Relaxed structures from a DFT study of interstitial Ta in LiNbO3 (R3c)

They can include metastable forms and reference structures, such as a clean host or a free molecule. Learned potentials proposed many of the starting structures, and made any amorphous part.

A periodic cell (Li16Nb16O48Ta, charge +3), relaxed in r2SCAN:
81
Lattice="-5.1376 -8.8986 0 -10.2753 0 0 -5.1376 -2.9662 -9.2559" pbc="T T T"
Li -17.991 -7.449 -9.253
Li -15.394 -11.77 -9.241
Li -12.807 -7.445 -9.207
Nb -12.81 -10.392 -8.822
Nb -18.057 -10.325 -8.553
Nb -15.428 -6.002 -8.499
Nb -10.209 -5.929 -8.472
O -14.473 -10.621 -7.714
O -17.293 -8.833 -7.651
O -9.398 -10.513 -7.569
O -12.275 -8.903 -7.636
O -9.269 -7.344 -7.601
O -11.926 -6.167 -7.597
O -6.838 -6.102 -7.596
O -14.76 -4.391 -7.614
O -11.86 -2.824 -7.647
O -6.727 -2.743 -7.638
O -14.479 -7.319 -7.542
O -9.525 -4.463 -7.512
Li -15.451 -8.966 -7.062
Li -10.332 -8.875 -6.977
Li -7.659 -4.381 -6.978
Li -12.845 -4.472 -6.927
Li -13.095 -10.275 -6.472
Nb -5.111 -3.04 -6.299
Nb -10.393 -2.947 -6.318
Nb -12.793 -7.383 -6.234
Nb -7.703 -7.411 -6.248
O -8.559 -2.938 -5.363
O -16.059 -10.326 -5.334
O -8.701 -8.826 -5.323
O -16.261 -7.615 -5.344
O -11.162 -7.638 -5.32
O -8.405 -5.965 -5.255
O -13.538 -5.914 -5.309
O -11.307 -4.337 -5.349
O -6.193 -4.279 -5.342
O -13.773 -3.151 -5.31
O -11.135 -10.377 -5.216
O -13.664 -8.972 -5.241
Li -10.316 -5.909 -4.632
Li -5.16 -5.87 -4.621
Li -12.828 -1.534 -4.616
Ta -7.664 -1.627 -4.119
Nb -15.498 -8.792 -3.933
Nb -10.102 -8.84 -3.904
Nb -12.817 -4.455 -3.923
Nb -7.757 -4.511 -3.93
O -11.893 -9.089 -2.982
O -6.806 -9.087 -3.004
O -14.669 -7.392 -3.02
O -9.543 -7.329 -2.994
O -11.824 -5.818 -3.025
O -6.645 -5.843 -3.048
O -9.418 -4.555 -3.041
O -4.227 -4.639 -3.014
O -12.161 -2.909 -3.009
O -9.274 -1.376 -2.993
O -4.14 -1.391 -3.009
O -6.995 -3.006 -2.755
Li -7.66 -7.381 -2.416
Li -12.824 -7.418 -2.292
Li -10.3 -2.956 -2.268
Li -5.059 -2.993 -2.227
Nb -10.318 -5.904 -1.602
Nb -5.136 -5.868 -1.641
Nb -2.553 -1.554 -1.583
Nb -7.638 -1.505 -1.351
O -8.424 -8.868 -0.766
O -6.095 -7.339 -0.78
O -8.582 -6.064 -0.774
O -11.262 -7.262 -0.703
O -13.725 -6.122 -0.708
O -10.96 -4.368 -0.675
O -3.557 -2.883 -0.669
O -11.18 -1.68 -0.67
O -13.556 -8.831 -0.622
O -5.791 -4.412 -0.648
O -8.678 -2.861 -0.549
O -5.944 -1.607 -0.542
Li -10.289 -0.032 -0.031

A periodic cell (Li16Nb16O48Ta, charge +5), relaxed in r2SCAN:
81
Lattice="-5.1376 -8.8986 0 -10.2753 0 0 -5.1376 -2.9662 -9.2559" pbc="T T T"
Li -5.209 -2.916 -8.818
Nb -18.058 -10.405 -8.586
Nb -12.851 -10.345 -8.58
Nb -15.371 -5.884 -8.594
Nb -10.341 -5.825 -8.627
O -14.513 -10.613 -7.651
O -12.217 -8.787 -7.68
O -12.009 -6.06 -7.691
O -11.879 -2.841 -7.68
O -9.357 -10.531 -7.58
O -17.289 -8.831 -7.628
O -9.392 -7.314 -7.632
O -14.497 -7.212 -7.616
O -6.867 -5.994 -7.628
O -9.618 -4.435 -7.612
O -14.774 -4.339 -7.615
O -6.706 -2.747 -7.566
Li -15.346 -8.921 -7.235
Li -10.396 -8.946 -7.002
Li -7.742 -4.283 -7.034
Li -12.895 -4.401 -6.894
Nb -7.772 -7.35 -6.631
Nb -12.762 -7.272 -6.308
Nb -10.403 -2.947 -6.296
Nb -5.138 -3.037 -6.172
O -13.811 -8.785 -5.461
O -8.645 -3.168 -5.369
O -16.136 -10.315 -5.332
O -10.953 -10.274 -5.339
O -11.181 -7.573 -5.319
O -13.544 -5.866 -5.332
O -11.313 -4.311 -5.348
O -6.156 -4.315 -5.252
O -13.753 -3.131 -5.295
O -8.599 -8.601 -5.114
O -16.499 -7.546 -5.149
O -8.347 -6.025 -5.13
Li -12.845 -10.408 -4.977
Li -10.342 -5.886 -4.635
Li -5.111 -5.872 -4.623
Li -2.591 -1.509 -4.63
Nb -15.208 -8.881 -4.198
Nb -10.439 -9.006 -3.958
Nb -7.833 -4.246 -3.97
Nb -12.847 -4.432 -3.88
Ta -7.726 -7.427 -3.681
O -12.028 -8.987 -2.977
O -6.816 -8.971 -2.988
O -14.817 -7.427 -2.996
O -9.524 -7.371 -2.992
O -11.827 -5.781 -3.015
O -6.844 -5.845 -2.999
O -4.273 -4.696 -3.025
O -9.401 -4.592 -2.993
O -12.229 -2.872 -2.998
O -7.048 -2.825 -3.014
O -9.365 -1.291 -2.98
O -4.198 -1.302 -2.985
Li -5.149 -3.005 -2.377
Li -10.362 -2.911 -2.356
Li -12.867 -7.316 -2.337
Li -15.502 -8.85 -1.648
Nb -5.165 -5.909 -1.569
Nb -2.644 -1.466 -1.553
Nb -7.753 -1.441 -1.612
Nb -10.305 -5.875 -1.546
O -13.663 -8.827 -0.687
O -6.063 -7.35 -0.668
O -11.311 -7.251 -0.711
O -13.766 -6.099 -0.696
O -5.868 -4.376 -0.733
O -10.996 -4.328 -0.676
O -3.608 -2.86 -0.692
O -8.723 -2.803 -0.685
O -6.077 -1.603 -0.69
O -11.185 -1.541 -0.721
O -8.429 -8.867 -0.647
O -8.664 -6.066 -0.644
Li -12.876 -4.445 -0.367
Li -10.292 -8.792 -0.04
Li -7.718 -4.45 -0.035

A periodic cell (Li16Nb16O48Ta, charge +5), relaxed in HSE06:
81
Lattice="-5.1376 -8.8986 0 -10.2753 0 0 -5.1376 -2.9662 -9.2559" pbc="T T T"
Li -5.151 -3.007 -9.162
Li -10.257 -2.985 -8.84
Nb -17.971 -10.45 -8.526
Nb -12.871 -10.411 -8.515
Nb -15.464 -5.985 -8.54
Nb -10.295 -5.972 -8.441
O -9.335 -10.679 -7.69
O -17.356 -8.904 -7.655
O -12.245 -8.9 -7.668
O -9.314 -7.312 -7.661
O -11.962 -6.175 -7.69
O -6.813 -6.212 -7.672
O -14.815 -4.476 -7.668
O -6.731 -2.837 -7.687
O -14.505 -10.661 -7.587
O -14.453 -7.313 -7.646
O -9.655 -4.459 -7.607
O -11.834 -2.837 -7.623
Li -10.307 -9.012 -7.172
Li -15.448 -8.968 -7.041
Li -12.876 -4.453 -7.03
Li -7.688 -4.492 -7.026
Nb -7.698 -7.525 -6.278
Nb -12.999 -7.419 -6.296
Nb -5.154 -3.045 -6.253
Nb -10.244 -2.955 -6.164
O -10.941 -10.379 -5.403
O -8.718 -8.795 -5.353
O -11.243 -7.597 -5.398
O -6.178 -4.323 -5.359
O -16.084 -10.374 -5.29
O -13.88 -8.756 -5.324
O -16.374 -7.688 -5.327
O -8.359 -5.962 -5.347
O -13.519 -5.942 -5.329
O -11.292 -4.332 -5.315
O -13.819 -3.24 -5.343
O -8.665 -3.208 -5.259
Li -15.439 -5.942 -4.688
Li -10.287 -5.948 -4.655
Li -12.902 -1.548 -4.706
Li -7.701 -1.539 -4.702
Nb -10.427 -8.806 -4.216
Nb -15.432 -8.923 -3.975
Nb -7.766 -4.666 -4.008
Nb -12.719 -4.475 -3.998
O -11.881 -9.189 -3.054
O -6.809 -9.157 -3.018
O -9.715 -7.523 -3.022
O -14.796 -7.399 -3.037
O -11.884 -5.794 -3.016
O -6.713 -5.823 -3.033
O -9.35 -4.773 -3.038
O -4.298 -4.573 -3.038
O -12.267 -2.969 -3.017
O -6.929 -3.021 -3.014
O -4.279 -1.459 -2.998
O -9.279 -1.356 -3.046
Li -12.822 -7.451 -2.387
Li -7.796 -7.423 -2.379
Li -10.292 -3.098 -2.356
Ta -5.142 -3.02 -2.283
Li -10.347 -8.915 -1.687
Nb -5.126 -6.142 -1.609
Nb -10.291 -5.985 -1.578
Nb -7.891 -1.493 -1.646
Nb -2.477 -1.412 -1.632
O -6.041 -1.772 -0.861
O -5.736 -4.394 -0.848
O -3.683 -2.838 -0.845
O -13.501 -8.915 -0.704
O -8.483 -8.939 -0.724
O -11.248 -7.387 -0.731
O -6.164 -7.322 -0.693
O -13.79 -6.21 -0.723
O -8.657 -6.224 -0.721
O -10.924 -4.466 -0.721
O -8.743 -2.851 -0.741
O -11.235 -1.724 -0.68
Li -12.872 -4.5 -0.109
Li -7.718 -4.503 -0.118

A periodic cell (Li16Nb16O48Ta, charge +4, net moment 1 μB), relaxed in HSE06:
81
Lattice="-5.1376 -8.8986 0 -10.2753 0 0 -5.1376 -2.9662 -9.2559" pbc="T T T"
Li -5.162 -3.008 -9.166
Li -10.249 -2.995 -8.843
Nb -17.975 -10.447 -8.527
Nb -12.872 -10.428 -8.54
Nb -15.476 -5.978 -8.55
Nb -10.282 -5.983 -8.45
O -9.335 -10.68 -7.684
O -12.258 -8.893 -7.677
O -11.958 -6.154 -7.711
O -6.82 -6.213 -7.673
O -14.823 -4.472 -7.671
O -6.733 -2.837 -7.677
O -14.507 -10.656 -7.598
O -17.35 -8.909 -7.64
O -14.458 -7.305 -7.649
O -9.312 -7.323 -7.647
O -9.644 -4.462 -7.613
O -11.836 -2.849 -7.638
Li -10.326 -9.016 -7.19
Li -15.433 -8.973 -7.032
Li -12.885 -4.462 -7.032
Li -7.685 -4.494 -7.021
Nb -7.702 -7.529 -6.272
Nb -12.981 -7.429 -6.319
Nb -10.239 -2.97 -6.19
Nb -5.156 -3.046 -6.246
O -10.944 -10.382 -5.398
O -11.216 -7.597 -5.406
O -6.17 -4.332 -5.352
O -16.092 -10.399 -5.324
O -8.706 -8.803 -5.343
O -13.82 -8.738 -5.329
O -16.366 -7.684 -5.334
O -8.357 -5.965 -5.34
O -13.509 -5.928 -5.343
O -11.29 -4.335 -5.297
O -13.82 -3.235 -5.348
O -8.657 -3.21 -5.271
Li -15.421 -5.968 -4.674
Li -12.888 -1.561 -4.692
Li -7.703 -1.545 -4.704
Li -10.285 -5.948 -4.647
Nb -10.429 -8.806 -4.213
Nb -15.429 -8.968 -4.034
Nb -7.764 -4.662 -4.002
Nb -12.718 -4.494 -4.016
O -11.881 -9.174 -3.06
O -9.252 -1.378 -3.056
O -6.862 -9.143 -2.976
O -9.71 -7.524 -3.019
O -14.788 -7.341 -2.99
O -11.881 -5.807 -3.019
O -6.735 -5.811 -3.014
O -9.359 -4.766 -3.042
O -4.3 -4.568 -3.034
O -12.284 -2.977 -3.018
O -6.928 -3.02 -3.01
O -4.293 -1.458 -2.986
Li -12.84 -7.447 -2.391
Li -10.307 -3.086 -2.37
Li -7.796 -7.433 -2.35
Ta -5.141 -3.032 -2.256
Li -10.341 -8.905 -1.676
Nb -2.467 -1.388 -1.67
Nb -5.096 -6.173 -1.629
Nb -10.297 -5.979 -1.579
Nb -7.898 -1.495 -1.645
O -6.053 -1.751 -0.863
O -5.745 -4.369 -0.84
O -3.712 -2.834 -0.824
O -13.509 -8.913 -0.703
O -8.492 -8.914 -0.705
O -11.247 -7.388 -0.732
O -6.168 -7.318 -0.676
O -13.774 -6.197 -0.691
O -8.665 -6.202 -0.723
O -10.94 -4.468 -0.721
O -8.745 -2.856 -0.738
O -11.228 -1.737 -0.691
Li -12.884 -4.485 -0.101
Li -7.703 -4.504 -0.117

A periodic cell (Li16Nb16O48Ta, charge +3), relaxed in HSE06:
81
Lattice="-5.1376 -8.8986 0 -10.2753 0 0 -5.1376 -2.9662 -9.2559" pbc="T T T"
Nb -17.93 -10.381 -8.568
Nb -12.897 -10.35 -8.563
Nb -15.437 -6.006 -8.564
Nb -10.282 -5.947 -8.421
O -14.524 -10.618 -7.651
O -9.353 -10.513 -7.728
O -14.697 -4.479 -7.722
O -6.804 -2.864 -7.725
O -12.226 -8.916 -7.621
O -17.346 -8.845 -7.646
O -14.407 -7.288 -7.648
O -9.277 -7.264 -7.591
O -11.932 -6.177 -7.599
O -6.749 -6.151 -7.628
O -9.654 -4.416 -7.59
O -11.883 -2.786 -7.626
Li -10.302 -8.876 -6.964
Li -12.799 -4.473 -6.975
Li -7.741 -4.51 -6.972
Li -15.423 -8.916 -6.935
Nb -5.149 -2.981 -6.671
Nb -7.691 -7.499 -6.23
Nb -12.928 -7.42 -6.227
Nb -10.243 -2.922 -6.227
O -16.051 -10.344 -5.326
O -10.933 -10.35 -5.313
O -13.878 -8.739 -5.324
O -8.71 -8.741 -5.303
O -16.359 -7.66 -5.315
O -11.221 -7.641 -5.322
O -13.498 -5.925 -5.301
O -8.356 -5.906 -5.332
O -11.294 -4.298 -5.334
O -6.153 -4.311 -5.308
O -13.779 -3.184 -5.305
O -8.664 -3.181 -5.296
Li -17.919 -10.352 -4.667
Li -12.937 -10.351 -4.652
Li -10.287 -5.945 -4.735
Li -15.418 -6.041 -4.646
Ta -5.155 -2.982 -4.194
Nb -10.36 -8.767 -3.951
Nb -7.809 -4.605 -3.954
Nb -12.69 -4.472 -3.951
Nb -15.425 -8.913 -3.879
O -4.281 -4.496 -3.1
O -6.897 -2.982 -3.094
O -4.28 -1.475 -3.092
O -6.8 -9.172 -3.026
O -11.913 -9.117 -3.006
O -14.819 -7.361 -3.025
O -9.625 -7.374 -2.999
O -11.85 -5.81 -3.002
O -6.741 -5.774 -2.999
O -9.389 -4.669 -3.006
O -12.211 -2.968 -2.999
O -9.249 -1.317 -3.023
Li -7.697 -7.472 -2.32
Li -12.903 -7.425 -2.325
Li -10.255 -2.946 -2.32
Li -5.152 -2.977 -1.737
Nb -10.287 -5.946 -1.574
Nb -5.16 -5.94 -1.573
Nb -7.708 -1.49 -1.574
Nb -2.584 -1.506 -1.573
O -8.376 -8.872 -0.765
O -13.779 -6.145 -0.762
O -8.717 -2.828 -0.768
O -13.478 -8.878 -0.716
O -11.277 -7.266 -0.693
O -6.158 -7.245 -0.718
O -8.652 -6.149 -0.689
O -10.931 -4.434 -0.694
O -11.237 -1.727 -0.712
O -5.759 -4.428 -0.65
O -3.598 -2.788 -0.649
O -6.101 -1.73 -0.641
Li -15.427 -8.912 -0.356
Li -2.615 -4.454 -0.035
Li -7.69 -4.427 -0.033
Li -5.136 -0.048 -0.03

A periodic cell (Li16Nb16O48Ta, charge +4, net moment 1 μB), relaxed in HSE06:
81
Lattice="-5.1376 -8.8986 0 -10.2753 0 0 -5.1376 -2.9662 -9.2559" pbc="T T T"
Li -5.163 -3.024 -9.176
Li -10.231 -2.991 -8.841
Nb -12.905 -10.469 -8.563
Nb -17.971 -10.453 -8.528
Nb -15.477 -5.981 -8.549
Nb -10.279 -5.973 -8.435
O -9.338 -10.68 -7.69
O -12.276 -8.898 -7.702
O -14.471 -7.311 -7.656
O -11.97 -6.165 -7.723
O -6.828 -6.21 -7.676
O -14.822 -4.477 -7.67
O -6.732 -2.842 -7.683
O -14.518 -10.646 -7.578
O -17.356 -8.91 -7.648
O -9.322 -7.328 -7.641
O -9.65 -4.459 -7.59
O -11.837 -2.842 -7.625
Li -10.351 -9.021 -7.199
Li -15.444 -8.965 -7.02
Li -12.879 -4.473 -7.025
Li -7.687 -4.493 -7.018
Nb -12.987 -7.453 -6.336
Nb -7.703 -7.528 -6.273
Nb -5.158 -3.043 -6.256
Nb -10.237 -2.953 -6.167
O -10.943 -10.381 -5.404
O -11.228 -7.607 -5.413
O -13.495 -5.944 -5.36
O -6.175 -4.33 -5.359
O -13.819 -3.241 -5.355
O -16.081 -10.37 -5.292
O -8.702 -8.805 -5.336
O -13.865 -8.748 -5.343
O -16.363 -7.677 -5.345
O -8.359 -5.966 -5.342
O -11.281 -4.312 -5.298
O -8.653 -3.206 -5.261
Li -15.409 -5.952 -4.694
Li -10.291 -5.946 -4.654
Li -12.889 -1.563 -4.697
Li -7.716 -1.524 -4.707
Nb -10.425 -8.806 -4.212
Nb -15.455 -8.92 -3.978
Nb -7.76 -4.661 -3.998
Nb -12.73 -4.499 -4.014
O -11.878 -9.183 -3.059
O -6.786 -9.114 -3.019
O -9.71 -7.52 -3.025
O -14.767 -7.361 -3.041
O -11.874 -5.808 -3.03
O -6.725 -5.831 -3.029
O -9.353 -4.759 -3.042
O -4.309 -4.565 -3.043
O -12.291 -2.986 -3.018
O -6.925 -3.026 -3.005
O -4.278 -1.455 -2.988
O -9.271 -1.351 -3.049
Li -12.825 -7.448 -2.4
Li -10.304 -3.084 -2.358
Li -7.801 -7.445 -2.34
Ta -5.133 -3.023 -2.255
Li -10.319 -8.904 -1.674
Nb -2.455 -1.432 -1.667
Nb -5.118 -6.157 -1.619
Nb -10.296 -5.975 -1.581
Nb -7.898 -1.498 -1.645
O -6.058 -1.756 -0.858
O -5.749 -4.406 -0.849
O -3.742 -2.841 -0.787
O -13.507 -8.915 -0.703
O -8.499 -8.867 -0.69
O -11.252 -7.382 -0.734
O -6.154 -7.331 -0.696
O -13.786 -6.203 -0.712
O -8.666 -6.186 -0.733
O -10.949 -4.467 -0.724
O -8.741 -2.861 -0.742
O -11.204 -1.747 -0.701
Li -12.892 -4.485 -0.107
Li -7.703 -4.515 -0.1

A periodic cell (Li16Nb16O48Ta, charge +1), relaxed in HSE06:
81
Lattice="-5.1376 -8.8986 0 -10.2753 0 0 -5.1376 -2.9662 -9.2559" pbc="T T T"
Nb -17.905 -10.374 -8.577
Nb -12.946 -10.274 -8.628
Nb -15.441 -5.996 -8.579
Nb -10.286 -5.932 -8.429
O -9.362 -10.513 -7.778
O -14.528 -10.606 -7.671
O -14.413 -7.266 -7.65
O -14.713 -4.454 -7.735
O -11.855 -2.794 -7.667
O -6.823 -2.814 -7.727
O -12.244 -8.861 -7.639
O -17.346 -8.837 -7.641
O -9.281 -7.256 -7.599
O -11.925 -6.125 -7.588
O -6.757 -6.133 -7.641
O -9.617 -4.412 -7.615
Li -10.29 -8.876 -7.005
Li -7.718 -4.455 -6.971
Li -12.804 -4.413 -6.988
Li -15.434 -8.93 -6.942
Nb -5.188 -2.952 -6.69
Nb -7.696 -7.455 -6.22
Nb -12.918 -7.399 -6.227
Nb -10.234 -2.951 -6.22
O -13.7 -3.053 -5.47
O -11.258 -4.271 -5.378
O -16.027 -10.328 -5.344
O -10.903 -10.338 -5.318
O -13.857 -8.718 -5.322
O -8.699 -8.729 -5.323
O -16.356 -7.65 -5.314
O -11.227 -7.615 -5.325
O -13.537 -5.892 -5.328
O -8.354 -5.897 -5.333
O -6.116 -4.332 -5.31
O -8.622 -3.172 -5.314
Li -12.872 -10.376 -4.691
Li -17.886 -10.308 -4.717
Li -10.327 -5.878 -4.687
Li -15.42 -6.074 -4.594
Ta -4.989 -3.046 -4.191
Nb -10.365 -8.811 -3.978
Nb -12.851 -4.339 -4.028
Nb -15.425 -8.927 -3.889
Nb -7.722 -4.563 -3.944
O -6.858 -2.952 -3.08
O -4.272 -1.463 -3.086
O -6.801 -9.159 -3.039
O -11.927 -9.093 -3.021
O -14.807 -7.404 -3.008
O -9.633 -7.399 -3.026
O -11.834 -5.782 -2.957
O -6.77 -5.813 -3
O -9.338 -4.652 -3.006
O -4.425 -4.648 -3.026
O -12.214 -2.92 -3.008
O -9.252 -1.342 -3.036
Li -12.882 -7.386 -2.332
Li -7.736 -7.449 -2.286
Li -10.257 -2.956 -2.344
Nb -10.407 -5.912 -1.714
Li -5.232 -3.034 -1.74
Nb -5.145 -5.934 -1.567
Nb -7.707 -1.487 -1.599
Nb -2.591 -1.513 -1.583
O -8.402 -8.893 -0.776
O -8.711 -2.82 -0.772
O -13.479 -8.89 -0.727
O -11.3 -7.258 -0.693
O -6.185 -7.264 -0.74
O -8.671 -6.18 -0.713
O -13.773 -6.14 -0.748
O -10.921 -4.401 -0.702
O -3.615 -2.812 -0.679
O -11.243 -1.702 -0.707
O -5.792 -4.447 -0.611
O -6.1 -1.729 -0.65
Li -15.439 -8.884 -0.28
Li -7.733 -4.463 -0.071
Li -10.281 -8.902 -0.023
Li -2.6 -4.451 -0.041

A periodic cell (Li16Nb16O48Ta, charge +5), relaxed in DD-RSH-CAM:
81
Lattice="-5.1376 -8.8986 0 -10.2753 0 0 -5.1376 -2.9662 -9.2559" pbc="T T T"
Li -5.153 -3.006 -9.164
Li -10.251 -2.978 -8.835
Nb -17.971 -10.452 -8.526
Nb -12.871 -10.408 -8.514
Nb -15.466 -5.985 -8.54
Nb -10.294 -5.973 -8.446
O -9.323 -10.693 -7.69
O -12.266 -8.904 -7.664
O -9.309 -7.292 -7.656
O -11.944 -6.19 -7.685
O -6.798 -6.231 -7.665
O -14.837 -4.479 -7.668
O -6.724 -2.817 -7.687
O -14.493 -10.675 -7.586
O -17.378 -8.909 -7.649
O -14.444 -7.29 -7.639
O -9.675 -4.461 -7.611
O -11.825 -2.818 -7.625
Li -10.309 -9.014 -7.181
Li -15.449 -8.967 -7.053
Li -7.684 -4.492 -7.037
Li -12.876 -4.449 -7.041
Nb -7.698 -7.526 -6.273
Nb -12.999 -7.416 -6.292
Nb -5.154 -3.044 -6.256
Nb -10.243 -2.957 -6.164
O -10.92 -10.384 -5.397
O -11.257 -7.62 -5.386
O -6.182 -4.304 -5.359
O -16.058 -10.378 -5.286
O -8.726 -8.777 -5.347
O -13.89 -8.734 -5.32
O -16.389 -7.708 -5.322
O -8.335 -5.963 -5.342
O -13.501 -5.943 -5.328
O -11.301 -4.308 -5.307
O -13.832 -3.251 -5.345
O -8.677 -3.223 -5.258
Li -15.438 -5.939 -4.697
Li -10.289 -5.945 -4.664
Li -12.901 -1.547 -4.72
Li -7.702 -1.543 -4.714
Nb -10.429 -8.813 -4.211
Nb -15.433 -8.924 -3.974
Nb -7.76 -4.666 -4.007
Nb -12.724 -4.47 -3.995
O -11.869 -9.199 -3.052
O -6.795 -9.178 -3.013
O -9.732 -7.535 -3.017
O -14.818 -7.4 -3.034
O -11.878 -5.771 -3.016
O -6.707 -5.81 -3.037
O -9.333 -4.79 -3.037
O -4.294 -4.562 -3.028
O -12.283 -2.97 -3.022
O -6.924 -3.03 -3.008
O -4.287 -1.463 -2.983
O -9.266 -1.335 -3.045
Li -12.82 -7.443 -2.395
Li -7.799 -7.424 -2.387
Li -10.289 -3.103 -2.36
Ta -5.148 -3.019 -2.279
Li -10.35 -8.912 -1.688
Nb -5.127 -6.142 -1.613
Nb -10.288 -5.987 -1.58
Nb -7.889 -1.491 -1.648
Nb -2.481 -1.416 -1.634
O -5.719 -4.392 -0.856
O -3.696 -2.828 -0.852
O -6.049 -1.79 -0.872
O -13.477 -8.923 -0.701
O -8.463 -8.941 -0.728
O -11.253 -7.368 -0.733
O -6.17 -7.295 -0.688
O -13.804 -6.228 -0.724
O -8.67 -6.239 -0.719
O -10.901 -4.474 -0.716
O -8.752 -2.828 -0.741
O -11.259 -1.744 -0.674
Li -12.869 -4.508 -0.115
Li -7.724 -4.5 -0.125

A periodic cell (Li16Nb16O48Ta, charge +4, net moment 1 μB), relaxed in DD-RSH-CAM:
81
Lattice="-5.1376 -8.8986 0 -10.2753 0 0 -5.1376 -2.9662 -9.2559" pbc="T T T"
Li -5.162 -3.01 -9.162
Li -10.242 -2.985 -8.834
Nb -17.977 -10.447 -8.53
Nb -12.871 -10.421 -8.531
Nb -15.476 -5.977 -8.549
Nb -10.279 -5.984 -8.455
O -9.323 -10.694 -7.683
O -12.266 -8.9 -7.68
O -11.938 -6.179 -7.705
O -6.804 -6.23 -7.666
O -14.843 -4.473 -7.668
O -6.724 -2.816 -7.674
O -14.492 -10.673 -7.596
O -17.372 -8.916 -7.636
O -14.447 -7.281 -7.647
O -9.302 -7.3 -7.645
O -9.666 -4.465 -7.621
O -11.827 -2.833 -7.647
Li -10.319 -9.014 -7.197
Li -15.434 -8.974 -7.047
Li -12.881 -4.462 -7.044
Li -7.685 -4.493 -7.029
Nb -7.697 -7.531 -6.266
Nb -12.987 -7.423 -6.31
Nb -10.247 -2.97 -6.18
Nb -5.153 -3.047 -6.246
O -10.922 -10.387 -5.39
O -11.232 -7.615 -5.394
O -16.085 -10.411 -5.329
O -8.716 -8.782 -5.338
O -13.823 -8.728 -5.34
O -16.376 -7.703 -5.334
O -8.331 -5.967 -5.335
O -13.496 -5.933 -5.345
O -11.298 -4.326 -5.304
O -6.175 -4.311 -5.35
O -13.827 -3.244 -5.347
O -8.675 -3.225 -5.266
Li -15.419 -5.967 -4.678
Li -10.286 -5.946 -4.657
Li -12.888 -1.553 -4.7
Li -7.705 -1.55 -4.715
Nb -10.432 -8.812 -4.207
Nb -15.425 -8.965 -4.027
Nb -7.76 -4.659 -4
Nb -12.723 -4.482 -4.007
O -11.871 -9.184 -3.056
O -6.867 -9.163 -2.961
O -9.73 -7.533 -3.014
O -14.795 -7.325 -2.994
O -11.877 -5.779 -3.018
O -6.729 -5.795 -3.016
O -9.344 -4.784 -3.042
O -4.29 -4.563 -3.03
O -12.288 -2.982 -3.026
O -6.932 -3.025 -3.006
O -4.296 -1.454 -2.972
O -9.247 -1.361 -3.048
Li -12.841 -7.433 -2.402
Li -7.797 -7.44 -2.364
Li -10.3 -3.091 -2.365
Ta -5.145 -3.031 -2.258
Li -10.351 -8.901 -1.676
Nb -2.473 -1.376 -1.668
Nb -5.102 -6.18 -1.634
Nb -10.292 -5.982 -1.583
Nb -7.897 -1.488 -1.648
O -6.064 -1.769 -0.872
O -5.727 -4.373 -0.848
O -3.721 -2.825 -0.832
O -13.489 -8.915 -0.702
O -8.481 -8.924 -0.701
O -11.254 -7.367 -0.736
O -6.173 -7.304 -0.677
O -13.795 -6.211 -0.686
O -8.676 -6.223 -0.725
O -10.916 -4.476 -0.715
O -8.751 -2.83 -0.738
O -11.253 -1.755 -0.68
Li -12.881 -4.496 -0.108
Li -7.709 -4.5 -0.125

A periodic cell (Li16Nb16O48Ta, charge +3), relaxed in DD-RSH-CAM:
81
Lattice="-5.1376 -8.8986 0 -10.2753 0 0 -5.1376 -2.9662 -9.2559" pbc="T T T"
Nb -17.932 -10.378 -8.564
Nb -12.899 -10.353 -8.56
Nb -15.435 -6.007 -8.561
Nb -10.283 -5.947 -8.425
O -9.34 -10.53 -7.724
O -14.719 -4.482 -7.717
O -6.796 -2.844 -7.72
O -14.51 -10.636 -7.646
O -12.246 -8.921 -7.622
O -17.368 -8.848 -7.642
O -14.397 -7.267 -7.644
O -9.27 -7.242 -7.588
O -11.916 -6.193 -7.596
O -6.736 -6.165 -7.628
O -9.677 -4.422 -7.587
O -11.878 -2.767 -7.626
Li -10.301 -8.873 -6.975
Li -12.798 -4.475 -6.987
Li -7.745 -4.51 -6.983
Li -15.423 -8.916 -6.942
Nb -5.149 -2.981 -6.66
Nb -7.692 -7.497 -6.228
Nb -12.926 -7.42 -6.225
Nb -10.244 -2.925 -6.225
O -10.919 -10.351 -5.304
O -16.031 -10.348 -5.324
O -13.884 -8.721 -5.322
O -8.716 -8.717 -5.301
O -16.371 -7.675 -5.313
O -11.232 -7.658 -5.318
O -13.474 -5.931 -5.3
O -8.336 -5.907 -5.328
O -11.303 -4.28 -5.33
O -6.159 -4.299 -5.299
O -13.785 -3.194 -5.297
O -8.681 -3.199 -5.295
Li -12.946 -10.351 -4.66
Li -17.914 -10.344 -4.675
Li -15.413 -6.049 -4.654
Li -10.287 -5.945 -4.745
Ta -5.154 -2.982 -4.193
Nb -7.805 -4.609 -3.951
Nb -15.425 -8.914 -3.88
Nb -10.365 -8.769 -3.949
Nb -12.689 -4.466 -3.949
O -4.275 -4.497 -3.113
O -6.9 -2.988 -3.108
O -4.283 -1.469 -3.105
O -6.786 -9.189 -3.024
O -11.904 -9.125 -3.002
O -14.842 -7.364 -3.024
O -9.648 -7.382 -2.993
O -11.846 -5.787 -2.996
O -6.738 -5.763 -2.996
O -9.371 -4.685 -3
O -12.223 -2.971 -2.996
O -9.24 -1.297 -3.022
Li -7.7 -7.478 -2.323
Li -12.908 -7.419 -2.328
Li -10.247 -2.945 -2.323
Li -5.152 -2.976 -1.732
Nb -10.287 -5.946 -1.573
Nb -5.167 -5.941 -1.573
Nb -7.706 -1.485 -1.574
Nb -2.579 -1.512 -1.573
O -8.354 -8.882 -0.765
O -13.798 -6.159 -0.763
O -8.719 -2.805 -0.768
O -13.461 -8.881 -0.715
O -11.289 -7.242 -0.688
O -6.164 -7.229 -0.716
O -8.668 -6.17 -0.683
O -10.906 -4.436 -0.688
O -5.743 -4.428 -0.654
O -3.606 -2.774 -0.653
O -11.248 -1.739 -0.711
O -6.109 -1.745 -0.646
Li -15.426 -8.912 -0.365
Li -2.615 -4.455 -0.044
Li -7.691 -4.426 -0.042
Li -5.135 -0.048 -0.039
